Relaxed structures: GeSb2Se4

Biaxial strain was applied to a sheet of GeSb2Se4 in its plane. Positive strain is tensile. Only the atoms relaxed in the strained cells.

A sheet of GeSb2Se4, relaxed in LDA (SIESTA):
7
Lattice="-3.9587 0 0 1.9793 -3.4283 0 0 0 23.4193" pbc="T T F"
Se 0 0 6.514
Sb 0 -2.286 8.099
Se -1.979 -1.143 10.002
Sb 0 0 11.892
Se 0 -2.286 13.518
Ge -1.979 -1.143 15.586
Se 0 0 16.875

A sheet of GeSb2Se4, -2% biaxial strain in its plane, relaxed in rev-vdW-DF2 (Quantum ESPRESSO):
7
Lattice="-3.9096 0 0 1.9548 -3.3859 0 0 0 23.4193" pbc="T T F"
Se 0 0 6.344
Sb 0 -2.257 7.964
Se -1.955 -1.129 9.921
Sb 0 0 11.868
Se 0 -2.257 13.52
Ge -1.955 -1.129 15.775
Se 0 0 17.093

A sheet of GeSb2Se4, -2% biaxial strain in its plane, relaxed in LDA (SIESTA):
7
Lattice="-3.8811 0 0 1.9406 -3.3611 0 0 0 23.4193" pbc="T T F"
Se 0 0 6.41
Sb 0 -2.241 8.032
Se -1.941 -1.12 9.968
Sb 0 0 11.893
Se 0 -2.241 13.557
Ge -1.941 -1.12 15.652
Se 0 0 16.974

A sheet of GeSb2Se4, -1% biaxial strain in its plane, relaxed in rev-vdW-DF2 (Quantum ESPRESSO):
7
Lattice="-3.9495 0 0 1.9748 -3.4204 0 0 0 23.4193" pbc="T T F"
Se 0 0 6.393
Sb 0 -2.28 7.995
Se -1.975 -1.14 9.937
Sb 0 0 11.869
Se 0 -2.28 13.503
Ge -1.975 -1.14 15.744
Se 0 0 17.045

A sheet of GeSb2Se4, -1% biaxial strain in its plane, relaxed in LDA (SIESTA):
7
Lattice="-3.9207 0 0 1.9604 -3.3954 0 0 0 23.4193" pbc="T T F"
Se 0 0 6.462
Sb 0 -2.264 8.066
Se -1.96 -1.132 9.985
Sb 0 0 11.893
Se 0 -2.264 13.538
Ge -1.96 -1.132 15.618
Se 0 0 16.923

A sheet of GeSb2Se4, +1% biaxial strain in its plane, relaxed in rev-vdW-DF2 (Quantum ESPRESSO):
7
Lattice="-4.0293 0 0 2.0147 -3.4895 0 0 0 23.4193" pbc="T T F"
Se 0 0 6.503
Sb 0 -2.326 8.067
Se -2.015 -1.163 9.977
Sb 0 0 11.872
Se 0 -2.326 13.468
Ge -2.015 -1.163 15.666
Se 0 0 16.933

A sheet of GeSb2Se4, +1% biaxial strain in its plane, relaxed in LDA (SIESTA):
7
Lattice="-3.9999 0 0 2 -3.464 0 0 0 23.4193" pbc="T T F"
Se 0 0 6.573
Sb 0 -2.309 8.135
Se -2 -1.155 10.021
Sb 0 0 11.889
Se 0 -2.309 13.492
Ge -2 -1.155 15.552
Se 0 0 16.823

A sheet of GeSb2Se4, +2% biaxial strain in its plane, relaxed in rev-vdW-DF2 (Quantum ESPRESSO):
7
Lattice="-4.0692 0 0 2.0346 -3.5241 0 0 0 23.4193" pbc="T T F"
Se 0 0 6.557
Sb 0 -2.349 8.102
Se -2.035 -1.175 9.997
Sb 0 0 11.873
Se 0 -2.349 13.449
Ge -2.035 -1.175 15.628
Se 0 0 16.879

A sheet of GeSb2Se4, +2% biaxial strain in its plane, relaxed in LDA (SIESTA):
7
Lattice="-4.0395 0 0 2.0198 -3.4983 0 0 0 23.4193" pbc="T T F"
Se 0 0 6.624
Sb 0 -2.332 8.168
Se -2.02 -1.166 10.039
Sb 0 0 11.888
Se 0 -2.332 13.472
Ge -2.02 -1.166 15.521
Se 0 0 16.774
